Relaxed structures: TaWMo2N4

One point defect at a time was put into TaWMo2N4: N vacancy (next to 3 Mo, 2 Ta and 1 W); W-on-Mo antisite (site 1 of 2); C interstitial. The perfect cell has 24 atoms. Its lattice was held, and the atoms relaxed.

A neutral N vacancy (next to 3 Mo, 2 Ta and 1 W) in TaWMo2N4 (C2), 24-atom cell, relaxed in r2SCAN:
23
Lattice="2.8858 5.7319 0 2.8858 -2.8659 -4.9776 -2.8858 2.8659 -4.9776" pbc="T T T"
N 2.87 4.34 -9.119
Mo 0.002 2.925 -7.531
Mo 2.878 2.877 -7.493
W 2.872 5.744 -7.444
N 4.339 4.285 -6.662
N -1.424 1.422 -6.643
N 1.444 1.393 -6.635
N 1.424 4.321 -6.646
Mo 1.425 -0.019 -4.979
Ta 1.458 2.83 -4.987
Ta 4.31 2.84 -4.989
Ta -1.441 2.868 -4.992
Mo -1.432 5.714 -4.969
Mo 1.452 5.722 -4.971
N 2.886 -1.406 -4.14
N 0.015 1.474 -4.145
N 0.009 4.246 -4.116
N 2.88 4.249 -4.124
Mo 0.01 0.005 -2.531
W 0.011 2.869 -2.456
W 2.884 2.875 -2.43
N 1.448 1.435 -1.682
N 1.422 4.291 -1.643

A neutral N vacancy (next to 3 Mo, 2 Ta and 1 W) in TaWMo2N4 (C2), 24-atom cell, relaxed in PBEsol:
23
Lattice="2.8696 5.6977 0 2.8696 -2.8488 -4.9583 -2.8696 2.8488 -4.9583" pbc="T T T"
N 2.854 4.303 -9.083
Mo 0.003 2.899 -7.494
Mo 2.862 2.86 -7.463
W -0.011 0.012 -7.416
N -1.417 1.416 -6.615
N 1.437 1.388 -6.608
N 1.415 4.292 -6.622
N 4.314 4.26 -6.634
Mo 1.414 -0.022 -4.963
Ta 1.449 2.818 -4.97
Ta 4.288 2.827 -4.969
Ta -1.434 2.851 -4.971
Mo -1.423 5.679 -4.952
Mo 1.443 5.688 -4.949
N 2.868 -1.387 -4.125
N 0.016 1.452 -4.129
N 0.009 4.229 -4.104
N 2.865 4.224 -4.108
Mo 0.009 0.003 -2.519
W 0.01 2.851 -2.447
W 2.867 2.863 -2.421
N 1.442 1.426 -1.677
N 1.415 4.267 -1.635

A neutral W-on-Mo antisite (site 1 of 2) in TaWMo2N4 (C2), 24-atom cell, relaxed in r2SCAN:
24
Lattice="2.8858 5.7319 0 2.8858 -2.8659 -4.9776 -2.8858 2.8659 -4.9776" pbc="T T T"
Mo 1.443 2.866 -9.948
N 0.002 1.365 -9.108
N 2.883 4.366 -9.108
Mo -0.003 2.862 -7.504
Mo 2.889 2.87 -7.504
W 0 0 -7.43
N 1.461 -1.441 -6.649
N 1.442 1.414 -6.639
N 1.444 4.318 -6.639
N 1.424 7.173 -6.649
Mo 1.455 0.002 -4.976
Ta -1.445 2.863 -4.989
Ta 1.443 2.866 -4.994
Ta 4.331 2.868 -4.989
Mo 1.431 5.729 -4.976
N 0.001 1.478 -4.124
N 2.888 1.498 -4.142
N -0.002 4.234 -4.142
N 2.885 4.253 -4.124
W 0 0 -2.528
W 0.003 2.876 -2.457
W 2.883 2.856 -2.457
N 1.428 1.426 -1.671
N 1.458 4.306 -1.671

A neutral W-on-Mo antisite (site 1 of 2) in TaWMo2N4 (C2), 24-atom cell, relaxed in PBEsol:
24
Lattice="2.8696 5.6977 0 2.8696 -2.8488 -4.9583 -2.8696 2.8488 -4.9583" pbc="T T T"
Mo 1.435 2.849 -9.91
N 0.002 1.37 -9.073
N 2.868 4.328 -9.073
Mo 0 2.845 -7.474
Mo 2.87 2.853 -7.474
W 0 0 -7.401
N 1.451 -1.431 -6.624
N 1.433 1.408 -6.614
N 1.436 4.29 -6.614
N 1.418 7.128 -6.624
Mo 1.446 0.001 -4.957
Ta -1.436 2.847 -4.968
Ta 1.435 2.849 -4.974
Ta 4.306 2.851 -4.968
Mo 1.424 5.696 -4.957
N 0.001 1.461 -4.11
N 2.872 1.475 -4.125
N -0.002 4.223 -4.125
N 2.868 4.237 -4.11
W 0 0 -2.516
W 2.867 2.838 -2.448
W 0.003 2.859 -2.448
N 1.422 1.419 -1.664
N 1.448 4.279 -1.664

A neutral C interstitial in TaWMo2N4 (C2), 24-atom cell, relaxed in r2SCAN:
25
Lattice="2.8858 5.7319 0 2.8858 -2.8659 -4.9776 -2.8858 2.8659 -4.9776" pbc="T T T"
Mo 1.451 2.867 -9.872
N -0.039 1.392 -9.042
N 2.894 4.414 -9.007
W -0.017 0.054 -7.37
Mo 0.029 2.893 -7.427
Mo 2.887 2.924 -7.431
N 1.434 1.476 -6.658
N 1.385 -1.347 -6.556
N -1.454 1.528 -6.634
N 1.483 4.344 -6.533
Mo 1.557 0.134 -5
Ta 1.386 2.825 -4.977
Ta 4.365 2.799 -4.959
Mo 1.358 5.926 -4.965
Ta -1.453 2.951 -4.919
N 2.942 1.364 -4.081
N 0.026 4.315 -4.08
C 2.895 5.015 -4.09
N -0.054 1.678 -4.036
N 2.872 3.713 -4.024
Mo -0.017 0.219 -2.355
W -0.016 2.945 -2.409
W 2.908 2.795 -2.296
N 1.456 1.506 -1.573
N 1.466 4.321 -1.648

A neutral C interstitial in TaWMo2N4 (C2), 24-atom cell, relaxed in PBEsol:
25
Lattice="2.8696 5.6977 0 2.8696 -2.8488 -4.9583 -2.8696 2.8488 -4.9583" pbc="T T T"
Mo 1.443 2.851 -9.833
N -0.038 1.398 -9.009
N 2.878 4.38 -8.971
Mo 0.024 2.875 -7.403
Mo 2.871 2.908 -7.405
W -0.016 0.053 -7.342
N -1.449 1.517 -6.605
N 1.426 1.47 -6.633
N 1.382 -1.335 -6.532
N 1.473 4.317 -6.511
Mo 1.547 0.13 -4.979
Ta 1.379 2.812 -4.959
Ta 4.341 2.785 -4.939
Ta -1.444 2.931 -4.9
Mo 1.349 5.887 -4.942
N 2.923 1.358 -4.067
N 0.027 4.297 -4.064
C 2.878 4.986 -4.074
N -0.05 1.651 -4.021
N 2.856 3.687 -4.003
W -0.012 2.928 -2.4
Mo -0.016 0.215 -2.346
W 2.888 2.779 -2.286
N 1.444 1.496 -1.564
N 1.46 4.298 -1.643
